Nb4V2Ge5 (Ibam)

The starting structure is that of Nb4V2Si5 (Ibam), with Si replaced by Ge.

Method
VASP relaxed the atoms and the lattice in PBE, with PBE PAW potentials (V_pv, Ge_d, Nb_pv), a 520 eV cutoff, Gaussian smearing of 0.1 eV and 5×5×5 k-points along the computed cell's own vectors. The spins are collinear and spin–orbit coupling is left out, so no moment has an orbital part. An atom's moment is the part within a sphere round it, so the atoms' moments needn't add up to the cell's.

Computing times, on virtual CPUs of a shared Intel Xeon server
Method | k-points | Work | Runs | Total CPU time
PBE (VASP) | 5×5×5 | 1 cell of 22 atoms, relaxed | 4 | 7.3 h
A total includes any relaxation, mostly from another method's geometry, and further runs for band edges, spin states, other properties or references, whose cells and meshes can differ.

The PBE formation energy is against the pure elements, each relaxed by the same method, and has no fitted corrections. In a test on known compounds, such values lay typically 0.05 eV per atom from measured enthalpies, and over 0.18 in one case of ten. It doesn't show whether the crystal is stable against other compounds.

Results
Net spin moment of the 22-atom cell: PBE gives 0.00 μB
Formation energy: PBE gives −0.426 eV/atom
Volume: PBE gives 15.88 Å³ per atom

In PBE the state given has no atom with a moment of 0.1 μB or more, and no gap or one of under 0.1 eV. Its spins started with sizes of 2.5 μB on V. The crystal was first relaxed from a start with parallel spins, and two other patterns of signs were then tried at that geometry. Both ended with much the same moments as the first. An order that wasn't tried may lie lower. The relaxation kept the symmetry of the atoms and their starting spins. Any distortions of under 0.02 Å were then averaged out.

Structure
The crystal is orthorhombic, Ibam (No. 72), with a = 8.017 Å, b = 16.958 Å, c = 5.139 Å. These and the sites are of the conventional cell, and the computed one has 22 atoms.

Element | Site | Position | Spin moment in PBE (μB)
V | 8g | 0, 0.1926, 1/4 | 0.00
Ge | 8j | 0.2959, 0.2162, 0 | 0.00
Ge | 8j | 0.4060, 0.4290, 0 | 0.00
Ge | 4b | 0, 1/2, 1/4 | 0.00
Nb | 8j | 0.1083, 0.3546, 0 | 0.00
Nb | 8j | 0.2422, 0.0650, 0 | 0.00